Relaxed structures: PtAu3

A uniaxial stress strained PtAu3 along [111]. Positive strain is tensile. The atoms and the rest of the lattice relaxed, so that the only stress is the imposed one.

PtAu3 (Pm-3m), -1% uniaxial strain along [111], relaxed in r2SCAN (VASP):
{"group": "R-3m", "cell": {"a": 5.791, "c": 6.992}, "sites": [["Au", "9e", 0, 0.5, 0], ["Pt", "3a", 0, 0, 0]]}

PtAu3 (Pm-3m), -1% uniaxial strain along [111], relaxed in PBEsol (GPAW):
{"group": "R-3m", "cell": {"a": 5.76, "c": 6.955}, "sites": [["Au", "9d", 0, 0.5, 0.5], ["Pt", "3b", 0, 0, 0.5]]}

PtAu3 (Pm-3m), -0.5% uniaxial strain along [111], relaxed in r2SCAN (VASP):
{"group": "R-3m", "cell": {"a": 5.778, "c": 7.027}, "sites": [["Au", "9d", 0, 0.5, 0.5], ["Pt", "3b", 0, 0, 0.5]]}

PtAu3 (Pm-3m), -0.5% uniaxial strain along [111], relaxed in PBEsol (GPAW):
{"group": "R-3m", "cell": {"a": 5.748, "c": 6.99}, "sites": [["Au", "9d", 0, 0.5, 0.5], ["Pt", "3b", 0, 0, 0.5]]}

PtAu3 (Pm-3m), +0.5% uniaxial strain along [111], relaxed in r2SCAN (VASP):
{"group": "R-3m", "cell": {"a": 5.755, "c": 7.097}, "sites": [["Au", "9d", 0, 0.5, 0.5], ["Pt", "3b", 0, 0, 0.5]]}

PtAu3 (Pm-3m), +0.5% uniaxial strain along [111], relaxed in PBEsol (GPAW):
{"group": "R-3m", "cell": {"a": 5.725, "c": 7.061}, "sites": [["Au", "9d", 0, 0.5, 0.5], ["Pt", "3b", 0, 0, 0.5]]}

PtAu3 (Pm-3m), +1% uniaxial strain along [111], relaxed in r2SCAN (VASP):
{"group": "R-3m", "cell": {"a": 5.743, "c": 7.133}, "sites": [["Au", "9d", 0, 0.5, 0.5], ["Pt", "3b", 0, 0, 0.5]]}

PtAu3 (Pm-3m), +1% uniaxial strain along [111], relaxed in PBEsol (GPAW):
{"group": "R-3m", "cell": {"a": 5.714, "c": 7.096}, "sites": [["Au", "9d", 0, 0.5, 0.5], ["Pt", "3b", 0, 0, 0.5]]}

PtAu3 (Pm-3m), +1% uniaxial strain along [111], other dimensions held, relaxed in r2SCAN (VASP):
{"group": "R-3m", "cell": {"a": 5.766, "c": 7.133}, "sites": [["Au", "9d", 0, 0.5, 0.5], ["Pt", "3b", 0, 0, 0.5]]}

PtAu3 (Pm-3m), +1% uniaxial strain along [111], other dimensions held, relaxed in PBEsol (GPAW):
{"group": "R-3m", "cell": {"a": 5.736, "c": 7.096}, "sites": [["Au", "9d", 0, 0.5, 0.5], ["Pt", "3b", 0, 0, 0.5]]}
